Relaxed structures: Ru5Ni3

The amount of Cu in Ru5Ni3 was varied, by putting it in place of one Ru atom (site 2 of 5) in cells of 32 and 8 atoms. In each cell the atoms and the lattice relaxed.

Ru5Ni3 (P3m1), relaxed in HSE06:
{"group": "P3m1", "cell": {"a": 2.658, "c": 16.203}, "sites": [["Ni", "1a", 0, 0, 0.1921], ["Ni", "1a", 0, 0, 0.6844], ["Ni", "1c", "2/3", "1/3", 0.3113], ["Ru", "1a", 0, 0, 0.4329], ["Ru", "1a", 0, 0, 0.9399], ["Ru", "1c", "2/3", "1/3", 0.0686], ["Ru", "1c", "2/3", "1/3", 0.559], ["Ru", "1c", "2/3", "1/3", 0.8119]]}

Cu substituting for Ru (site 2 of 5) in Ru5Ni3 (P3m1), 5% Cu, spin-polarized, relaxed in PBEsol:
{"group": "P3m1", "cell": {"a": 5.287, "c": 16.346}, "sites": [["Cu", "1a", 0, 0, 0.4305], ["Ni", "1a", 0, 0, 0.1931], ["Ni", "1a", 0, 0, 0.6844], ["Ni", "1b", "1/3", "2/3", 0.3113], ["Ni", "3d", 0.0012, 0.5006, 0.1926], ["Ni", "3d", 0.3338, 0.1669, 0.3097], ["Ni", "3d", 0.5004, 0.0007, 0.685], ["Ru", "1a", 0, 0, 0.9396], ["Ru", "1b", "1/3", "2/3", 0.0691], ["Ru", "1b", "1/3", "2/3", 0.558], ["Ru", "1b", "1/3", "2/3", 0.8104], ["Ru", "3d", 0.0008, 0.5004, 0.9399], ["Ru", "3d", 0.3303, 0.1651, 0.5607], ["Ru", "3d", 0.3321, 0.1661, 0.8115], ["Ru", "3d", 0.3331, 0.1666, 0.0685], ["Ru", "3d", 0.5002, 0.0003, 0.4332]]}

Cu substituting for Ru (site 2 of 5) in Ru5Ni3 (P3m1), 20% Cu, spin-polarized, relaxed in PBEsol:
8
Lattice="2.6263 0 0 -1.3132 2.2745 0 0 0 16.3769" pbc="T T T"
Ru 1.313 0.758 1.128
Ni 0 0 3.172
Ni 1.313 0.758 5.084
Cu 0 0 7.058
Ru 1.313 0.758 9.194
Ni 0 0 11.194
Ru 1.313 0.758 13.284
Ru 0 0 15.394
